Relaxed structures: Ge2AlTaO6

In Ge2AlTaO6, every Ge atom was replaced by Sn or Pb. Each began in the structure of Ge2AlTaO6, and the atoms and the lattice relaxed within its symmetry.

Ge2AlTaO6 (R-3), relaxed in r2SCAN+rVV10 (VASP):
{"group": "R-3", "cell": {"a": 4.955, "c": 38.857}, "sites": [["Al", "6c", 0, 0, 0.0833], ["Ge", "6c", 0, 0, 0.1973], ["Ge", "6c", 0, 0, 0.3032], ["O", "18f", 0.0008, 0.3202, 0.056], ["O", "18f", 0.0024, 0.6803, 0.1102], ["Ta", "6c", 0, 0, 0.4162]]}

Ge2AlTaO6 (R-3), relaxed in rev-vdW-DF2 (VASP):
{"group": "R-3", "cell": {"a": 5.005, "c": 39.277}, "sites": [["Al", "6c", 0, 0, 0.0833], ["Ge", "6c", 0, 0, 0.1974], ["Ge", "6c", 0, 0, 0.3028], ["O", "18f", 0.0039, 0.3214, 0.0562], ["O", "18f", 0.005, 0.6824, 0.1102], ["Ta", "6c", 0, 0, 0.4164]]}

Sn2AlTaO6 (R-3), relaxed in r2SCAN+rVV10 (VASP):
{"group": "R-3", "cell": {"a": 5.051, "c": 41.257}, "sites": [["Al", "6c", 0, 0, 0.0832], ["O", "18f", 0.0112, 0.3617, 0.7754], ["O", "18f", 0.0126, 0.6507, 0.724], ["Sn", "6c", 0, 0, 0.1966], ["Sn", "6c", 0, 0, 0.304], ["Ta", "6c", 0, 0, 0.4162]]}

Sn2AlTaO6 (R-3), relaxed in rev-vdW-DF2 (VASP):
{"group": "R-3", "cell": {"a": 5.1, "c": 41.718}, "sites": [["Al", "6c", 0, 0, 0.0833], ["O", "18f", 0.0106, 0.3636, 0.7754], ["O", "18f", 0.0115, 0.6478, 0.7243], ["Sn", "6c", 0, 0, 0.1968], ["Sn", "6c", 0, 0, 0.3034], ["Ta", "6c", 0, 0, 0.4165]]}

Pb2AlTaO6 (R-3), relaxed in r2SCAN+rVV10 (VASP):
{"group": "R-3", "cell": {"a": 5.156, "c": 39.956}, "sites": [["Al", "6c", 0, 0, 0.0839], ["O", "18f", 0.0111, 0.3761, 0.724], ["O", "18f", 0.0114, 0.634, 0.7774], ["Pb", "6c", 0, 0, 0.1932], ["Pb", "6c", 0, 0, 0.3056], ["Ta", "6c", 0, 0, 0.4174]]}

Pb2AlTaO6 (R-3), relaxed in rev-vdW-DF2 (VASP):
{"group": "R-3", "cell": {"a": 5.203, "c": 39.956}, "sites": [["Al", "6c", 0, 0, 0.0841], ["O", "18f", 0.01, 0.6329, 0.7241], ["O", "18f", 0.0108, 0.379, 0.7778], ["Pb", "6c", 0, 0, 0.1929], ["Pb", "6c", 0, 0, 0.3053], ["Ta", "6c", 0, 0, 0.4177]]}

Sn2AlTaO6 (R-3), held on the lattice of Ge2AlTaO6, relaxed in r2SCAN+rVV10 (VASP):
{"group": "R-3", "cell": {"a": 4.955, "c": 38.783}, "sites": [["Al", "6c", 0, 0, 0.0834], ["O", "18f", 0.012, 0.6513, 0.7774], ["O", "18f", 0.0129, 0.3183, 0.0557], ["Sn", "6c", 0, 0, 0.1922], ["Sn", "6c", 0, 0, 0.308], ["Ta", "6c", 0, 0, 0.4163]]}

Sn2AlTaO6 (R-3), held on the lattice of Ge2AlTaO6, relaxed in rev-vdW-DF2 (VASP):
{"group": "R-3", "cell": {"a": 5.005, "c": 39.283}, "sites": [["Al", "6c", 0, 0, 0.0834], ["O", "18f", 0.0116, 0.3629, 0.7774], ["O", "18f", 0.0135, 0.6503, 0.7226], ["Sn", "6c", 0, 0, 0.1926], ["Sn", "6c", 0, 0, 0.3074], ["Ta", "6c", 0, 0, 0.4165]]}
